Relaxed structures: MnAu5

In MnAu5, every Au atom was replaced by Cu or Ag. Each began in the structure of MnAu5, and the atoms and the lattice relaxed within its symmetry.

MnAu5 (Cmmm), spin-polarized, relaxed in r2SCAN:
{"group": "Cmmm", "cell": {"a": 4.093, "b": 12.413, "c": 4.065}, "sites": [["Au", "2c", 0, 0.5, 0.5], ["Au", "4i", 0, 0.338, 0], ["Au", "4j", 0, 0.1635, 0.5], ["Mn", "2a", 0, 0, 0]]}

MnAu5 (Cmmm), spin-polarized, relaxed in HSE06:
{"group": "Cmmm", "cell": {"a": 4.123, "b": 12.383, "c": 4.088}, "sites": [["Au", "2c", 0, 0.5, 0.5], ["Au", "4i", 0, 0.3373, 0], ["Au", "4j", 0, 0.1649, 0.5], ["Mn", "2a", 0, 0, 0]]}

MnAu5 (Cmmm), spin-polarized, relaxed in HISS:
{"group": "Cmmm", "cell": {"a": 4.119, "b": 12.375, "c": 4.094}, "sites": [["Au", "2c", 0, 0.5, 0.5], ["Au", "4i", 0, 0.3368, 0], ["Au", "4j", 0, 0.1653, 0.5], ["Mn", "2a", 0, 0, 0]]}

MnCu5 (Cmmm), spin-polarized, relaxed in r2SCAN:
{"group": "Cmmm", "cell": {"a": 3.648, "b": 10.847, "c": 3.646}, "sites": [["Cu", "2c", 0, 0.5, 0.5], ["Cu", "4i", 0, 0.3314, 0], ["Cu", "4j", 0, 0.1695, 0.5], ["Mn", "2a", 0, 0, 0]]}

MnCu5 (Cmmm), spin-polarized, relaxed in HSE06:
{"group": "Cmmm", "cell": {"a": 3.695, "b": 11.154, "c": 3.711}, "sites": [["Cu", "2c", 0, 0.5, 0.5], ["Cu", "4i", 0, 0.3308, 0], ["Cu", "4j", 0, 0.1707, 0.5], ["Mn", "2a", 0, 0, 0]]}

MnAg5 (Cmmm), spin-polarized, relaxed in PBEsol:
{"group": "Cmmm", "cell": {"a": 4.035, "b": 12.05, "c": 4.035}, "sites": [["Ag", "2c", 0, 0.5, 0.5], ["Ag", "4i", 0, 0.3359, 0], ["Ag", "4j", 0, 0.165, 0.5], ["Mn", "2a", 0, 0, 0]]}

MnAg5 (Cmmm), spin-polarized, relaxed in HSE06:
{"group": "Cmmm", "cell": {"a": 4.119, "b": 12.477, "c": 4.12}, "sites": [["Ag", "2c", 0, 0.5, 0.5], ["Ag", "4i", 0, 0.3348, 0], ["Ag", "4j", 0, 0.1664, 0.5], ["Mn", "2a", 0, 0, 0]]}

MnAg5 (Cmmm), spin-polarized, relaxed in HISS:
{"group": "Cmmm", "cell": {"a": 4.131, "b": 12.496, "c": 4.128}, "sites": [["Ag", "2c", 0, 0.5, 0.5], ["Ag", "4i", 0, 0.3343, 0], ["Ag", "4j", 0, 0.1668, 0.5], ["Mn", "2a", 0, 0, 0]]}
